Crystal record: RbMn2F6 (Imma)

The starting structure is that of RbNi2F6 (Imma), with Ni replaced by Mn.

VASP relaxed the atoms and the lattice in PBE+U, with PBE PAW potentials (F, Mn_pv, Rb_sv), a 520 eV cutoff, Gaussian smearing of 0.05 eV, U = 3.9 eV on Mn d and 4×4×4 k-points along the computed cell's own vectors. r2SCAN was run once at that geometry, with no U, from the same starting spins. The spins are collinear and spin–orbit coupling is left out, so no moment has an orbital part. An atom's moment is the part within a sphere round it, so the atoms' moments needn't add up to the cell's. In a test, such moments on V to Ni lay typically 0.2 to 0.4 μB from measured ordered moments. In a test, a search of spin orders like the one below ended with antiparallel spins for three in four known antiferromagnets, and with parallel ones for seven in eight ferromagnets.

Computing times, on virtual CPUs of a shared server
Method | k-points | Work | Runs | Total CPU time
PBE+U (VASP) | 4×4×4 | 1 cell of 18 atoms, relaxed | 5 | 2.8 h
r2SCAN (VASP) | 4×4×4 | 1 cell of 18 atoms, fixed geometry | 1 | 82 min
A total includes any relaxation, mostly from another method's geometry, and further runs for band edges, spin states, other properties or references, whose cells and meshes can differ.

The PBE+U formation energy is against the pure elements, each relaxed by the same method but with no U on Mn. It includes the fitted corrections of Wang et al. (2021) that the Materials Project uses: −0.462 eV for each F and −1.668 eV for each Mn. In a test on known compounds, such values lay typically 0.05 eV per atom from measured enthalpies, and over 0.18 in one case of ten. It doesn't show whether the crystal is stable against other compounds.

Net spin moment of the 18-atom cell: PBE+U gives 18.00 μB, r2SCAN gives 18.00 μB
Formation energy: PBE+U gives −2.951 eV/atom
Volume: PBE+U gives 17.06 Å³ per atom

In PBE+U the state given has parallel spins, and a gap at the computed k-points. Its spins started with sizes of 5 μB on Mn. The crystal was first relaxed from a start with parallel spins, and two other patterns of signs were then tried at that geometry. The first state is the one given. The nearest other had antiparallel spins that don't cancel, with a net moment of 10.00 μB for this cell, and lay 28 meV per atom of Mn above it. An order that wasn't tried may lie lower. The relaxation kept the symmetry of the atoms and their starting spins. Any distortions of under 0.02 Å were then averaged out.

The crystal is orthorhombic (Imma). Its 18-atom cell in JSON:
{"lattice_angstrom": [[-3.7494, 3.9238, 5.2175], [3.7494, -3.9238, 5.2175], [3.7494, 3.9238, -5.2175]], "species": ["F", "F", "F", "F", "F", "F", "F", "F", "F", "F", "F", "F", "Mn", "Mn", "Mn", "Mn", "Rb", "Rb"], "fractional": [[0.8258, 0.0614, 0.1316], [0.585, 0.335, 0.25], [0.1742, 0.9386, 0.8684], [0.415, 0.665, 0.75], [0.5702, 0.9386, 0.2644], [0.8268, 0.0768, 0.75], [0.1732, 0.9232, 0.25], [0.8258, 0.6942, 0.7644], [0.5702, 0.3058, 0.6316], [0.4298, 0.6942, 0.3684], [0.4298, 0.0614, 0.7356], [0.1742, 0.3058, 0.2356], [0.5, 0.0, 0.0], [0.5, 0.5, 0.5], [0.5, 0.0, 0.5], [0.0, 0.0, 0.0], [0.1221, 0.3721, 0.75], [0.8779, 0.6279, 0.25]]}

Spin moments in μB, in the same order of atoms:
PBE+U: 0.00 0.03 0.00 0.03 0.00 0.08 0.08 0.00 0.00 0.00 0.00 0.00 4.59 4.59 4.00 4.00 0.00 0.00
r2SCAN: 0.03 0.05 0.03 0.05 0.03 0.10 0.10 0.03 0.03 0.03 0.03 0.03 4.47 4.47 3.98 3.98 0.00 0.00